Relaxed structures: La3BiSe2

Films of La3BiSe2 with (10-10) faces were cut to different thicknesses. Each has the bulk's composition, and bare surfaces. Indices refer to the conventional cell of the ordered crystal (P-3m1). The in-plane lattice was held at the bulk's, and all atoms relaxed.

La3BiSe2 (P-3m1), relaxed in r2SCAN+D3(BJ)-ATM:
{"group": "P-3m1", "cell": {"a": 4.447, "c": 10.779}, "sites": [["Bi", "1b", 0, 0, 0.5], ["La", "1a", 0, 0, 0], ["La", "2d", "1/3", "2/3", 0.3156], ["Se", "2d", "1/3", "2/3", 0.8424]]}

The (10-10) surface of La3BiSe2 (P-3m1), 3.8 Å film, relaxed in r2SCAN:
6
Lattice="4.4643 0 0 0 10.8261 0 0 0 15.539" pbc="T T F"
Se 0 9.754 6.125
La 0 3.173 7.488
La 2.232 0 7.769
Bi 2.232 5.413 7.769
La 0 7.653 8.05
Se 0 1.072 9.414

The (10-10) surface of La3BiSe2 (P-3m1), 3.8 Å film, relaxed in PBEsol:
6
Lattice="4.3976 0 0 0 10.6705 0 0 0 15.539" pbc="T T F"
Se 0 9.663 6.108
La 0 3.093 7.501
La 2.199 0 7.769
Bi 2.199 5.335 7.769
La 0 7.577 8.038
Se 0 1.008 9.431

The (10-10) surface of La3BiSe2 (P-3m1), 3.8 Å film, relaxed in r2SCAN+D3(BJ)-ATM:
6
Lattice="4.4469 0 0 0 10.778 0 0 0 15.539" pbc="T T F"
Se 0 9.708 6.12
La 0 3.15 7.466
La 2.223 0 7.769
Bi 2.223 5.389 7.769
La 0 7.628 8.073
Se 0 1.07 9.419

The (10-10) surface of La3BiSe2 (P-3m1), 7.6 Å film, relaxed in r2SCAN:
12
Lattice="4.4643 0 0 0 10.8261 0 0 0 19.3474" pbc="T T F"
Se 0 9.293 6.616
La 0 3.303 6.66
Bi 2.232 5.342 7.572
La 2.232 10.739 7.743
La 0 7.322 8.881
Se 0 1.712 9.101
Se 2.232 9.114 10.247
La 2.232 3.504 10.467
La 0 0.087 11.604
Bi 0 5.484 11.776
Se 2.232 1.534 12.732
La 2.232 7.523 12.687

The (10-10) surface of La3BiSe2 (P-3m1), 7.6 Å film, relaxed in PBEsol:
12
Lattice="4.3976 0 0 0 10.6705 0 0 0 19.3474" pbc="T T F"
Se 0 9.151 6.638
La 0 3.272 6.718
Bi 2.199 5.286 7.591
La 2.199 10.578 7.803
La 0 7.255 8.918
Se 0 1.689 9.094
Se 2.199 8.981 10.253
La 2.199 3.415 10.429
La 0 0.092 11.545
Bi 0 5.385 11.756
La 2.199 7.399 12.63
Se 2.199 1.52 12.709

The (10-10) surface of La3BiSe2 (P-3m1), 7.6 Å film, relaxed in r2SCAN+D3(BJ)-ATM:
12
Lattice="4.4469 0 0 0 10.778 0 0 0 19.3474" pbc="T T F"
Se 0 9.241 6.613
La 0 3.281 6.653
Bi 2.223 5.32 7.57
La 2.223 10.69 7.745
La 0 7.288 8.888
Se 0 1.704 9.099
Se 2.223 9.074 10.248
La 2.223 3.49 10.459
La 0 0.088 11.602
Bi 0 5.458 11.778
Se 2.223 1.537 12.734
La 2.223 7.497 12.694

The (10-10) surface of La3BiSe2 (P-3m1), 11.4 Å film, relaxed in r2SCAN:
18
Lattice="4.4643 0 0 0 10.8261 0 0 0 23.1559" pbc="T T F"
La 0 3.29 6.624
Se 0 9.337 6.642
Bi 2.232 5.384 7.443
La 2.232 10.748 7.826
La 0 7.315 8.863
Se 0 1.716 9.092
La 2.232 3.48 10.264
Se 2.232 9.058 10.304
La 0 0 11.578
Bi 0 5.413 11.578
Se 2.232 1.769 12.852
La 2.232 7.346 12.892
Se 0 9.11 14.064
La 0 3.511 14.293
La 2.232 0.078 15.33
Bi 2.232 5.442 15.713
Se 0 1.49 16.514
La 0 7.536 16.532

The (10-10) surface of La3BiSe2 (P-3m1), 11.4 Å film, relaxed in PBEsol:
18
Lattice="4.3976 0 0 0 10.6705 0 0 0 23.1559" pbc="T T F"
La 0 3.242 6.706
Se 0 9.205 6.7
Bi 2.199 5.319 7.49
La 2.199 10.586 7.922
La 0 7.23 8.929
Se 0 1.696 9.12
La 2.199 3.414 10.288
Se 2.199 8.915 10.33
La 0 0 11.578
Bi 0 5.335 11.578
Se 2.199 1.756 12.825
La 2.199 7.256 12.867
Se 0 8.974 14.036
La 0 3.44 14.227
La 2.199 0.085 15.234
Bi 2.199 5.352 15.666
Se 0 1.466 16.456
La 0 7.428 16.45

The (10-10) surface of La3BiSe2 (P-3m1), 11.4 Å film, relaxed in r2SCAN+D3(BJ)-ATM:
18
Lattice="4.4469 0 0 0 10.778 0 0 0 23.1559" pbc="T T F"
La 0 3.268 6.625
Se 0 9.29 6.642
Bi 2.223 5.362 7.449
La 2.223 10.698 7.836
La 0 7.283 8.874
Se 0 1.707 9.097
La 2.223 3.464 10.264
Se 2.223 9.014 10.311
La 0 0 11.578
Bi 0 5.389 11.578
Se 2.223 1.764 12.845
La 2.223 7.314 12.892
Se 0 9.071 14.059
La 0 3.495 14.282
La 2.223 0.08 15.32
Bi 2.223 5.416 15.707
Se 0 1.488 16.514
La 0 7.51 16.53

The (10-10) surface of La3BiSe2 (P-3m1), 15.2 Å film, relaxed in r2SCAN:
24
Lattice="4.4643 0 0 0 10.8261 0 0 0 26.9643" pbc="T T F"
La 0 3.25 6.619
Se 0 9.377 6.596
Bi 2.232 5.372 7.395
La 2.232 10.757 7.819
La 0 7.309 8.775
Se 0 1.692 9.099
La 2.232 3.469 10.231
Se 2.232 9.049 10.29
Bi 0 5.466 11.496
La 0 10.821 11.596
Se 2.232 1.733 12.819
La 2.232 7.369 12.887
La 0 3.458 14.077
Se 0 9.093 14.145
La 2.232 0.006 15.369
Bi 2.232 5.36 15.469
Se 0 1.777 16.674
La 0 7.357 16.733
Se 2.232 9.134 17.865
La 2.232 3.517 18.189
La 0 0.069 19.145
Bi 0 5.454 19.569
La 2.232 7.576 20.345
Se 2.232 1.449 20.368

The (10-10) surface of La3BiSe2 (P-3m1), 15.2 Å film, relaxed in PBEsol:
24
Lattice="4.3976 0 0 0 10.6705 0 0 0 26.9643" pbc="T T F"
La 0 3.205 6.733
Se 0 9.253 6.672
Bi 2.199 5.306 7.474
La 2.199 10.604 7.935
La 0 7.242 8.866
Se 0 1.672 9.159
La 2.199 3.402 10.282
Se 2.199 8.903 10.34
Bi 0 5.391 11.524
La 0 10.656 11.608
Se 2.199 1.703 12.826
La 2.199 7.278 12.902
La 0 3.393 14.062
Se 0 8.968 14.138
La 2.199 0.014 15.356
Bi 2.199 5.279 15.44
Se 0 1.768 16.625
La 0 7.269 16.682
Se 2.199 8.999 17.805
La 2.199 3.429 18.099
La 0 0.066 19.029
Bi 0 5.365 19.49
La 2.199 7.465 20.232
Se 2.199 1.418 20.292

The (10-10) surface of La3BiSe2 (P-3m1), 15.2 Å film, relaxed in r2SCAN+D3(BJ)-ATM:
24
Lattice="4.4469 0 0 0 10.778 0 0 0 26.9643" pbc="T T F"
La 0 3.225 6.629
Se 0 9.333 6.601
Bi 2.223 5.348 7.409
La 2.223 10.708 7.836
La 0 7.279 8.792
Se 0 1.683 9.113
La 2.223 3.454 10.24
Se 2.223 9.005 10.301
Bi 0 5.443 11.503
La 0 10.768 11.602
Se 2.223 1.725 12.818
La 2.223 7.339 12.892
La 0 3.439 14.073
Se 0 9.053 14.146
La 2.223 0.01 15.362
Bi 2.223 5.335 15.462
Se 0 1.773 16.663
La 0 7.324 16.725
Se 2.223 9.095 17.851
La 2.223 3.499 18.173
La 0 0.07 19.128
Bi 0 5.43 19.556
La 2.223 7.553 20.336
Se 2.223 1.445 20.364
